Pt4Pb (I4/m)

This crystal was modelled from Pt4Sn (I4/m) by replacing Sn by Pb.

Method
The geometry is from r2SCAN (our DFT code, 500 eV cutoff) under symmetry constraints. Single-point runs followed with RPA@r2SCAN (VASP). Values from the hybrid HSE06 (our DFT code) and PBEsol (our DFT code) follow a separate relaxation.

Computing times, on virtual CPUs of a shared AMD EPYC server
Method | k-points | One run
r2SCAN (our DFT code) | 11×11×11 | 75 s on 1 CPU
r2SCAN (VASP) | 11×11×11 | not given
PBEsol (our DFT code) | 11×11×11 | 46 s on 1 CPU
LAK (VASP) | 11×11×11 | not given
TM (VASP) | 11×11×11 | not given
HSE12s (our DFT code) | 9×9×9 | 32 s on 8 CPUs
HSE06 (our DFT code) | 9×9×9 | 28 s on 8 CPUs
RPA@r2SCAN (VASP) | n/a | not given
One run is the wall time to compute the 5-atom cell from scratch, at fixed geometry with those k-points, plus any analysis of its bands, orbitals and charges, which differs between methods. The RPA's time for a cell covers about twenty starts of its program, on the primitive cell and several k-meshes, which count as one run.

A machine-learned potential finds that this structure, once disturbed, distorts and gains at least 12 meV per atom. The RPA's numerical error is about 5 meV per atom in a crystal with a clear gap and 15 in one without, or at times three times that, so it doesn't resolve smaller differences. HSE06 tends to make a metal's bands too wide and its moments too large, so a GGA is often nearer to measurement. The density of states is a broadened average over interpolated bands, and can be 20% or more from the value at the Fermi level itself.

Structure
Tetragonal, I4/m (No. 87), with a = 6.358 Å, c = 4.162 Å
Pb 2a (0, 0, 0)
Pt 8h (0.195, 0.406, 0)

Properties
Property | Method and value
Formation energy (eV/atom) | r2SCAN gives 0.015, HSE06 gives −0.090, PBEsol gives 0.047, RPA@r2SCAN gives −0.010
Volume per atom (Å³) | r2SCAN gives 16.83, HSE06 gives 16.63, PBEsol gives 16.53
Bulk modulus (GPa) | PBEsol gives 209
Density of states at E_F (states/eV per atom) | r2SCAN gives 0.74, HSE06 gives 0.50, PBEsol gives 0.81
Shear modulus (GPa) | PBEsol gives 14
Debye temperature from elasticity (K) | PBEsol gives 114
Highest phonon at Γ (cm⁻¹) | r2SCAN gives 145, HSE06 gives 149, PBEsol gives 150

It has no band gap in r2SCAN, and the states at the Fermi level are mainly Pt d. It has none in HSE12s or HSE06 either. The machine-learned potential PET-MAD-S 1.6 disagrees on the Debye temperature from elasticity, giving 160 K.

Stability
At 0 K, r2SCAN finds no imaginary vibration at the zone centre, though the hybrid HSE12s in our DFT code finds almost no stiffness against one strain.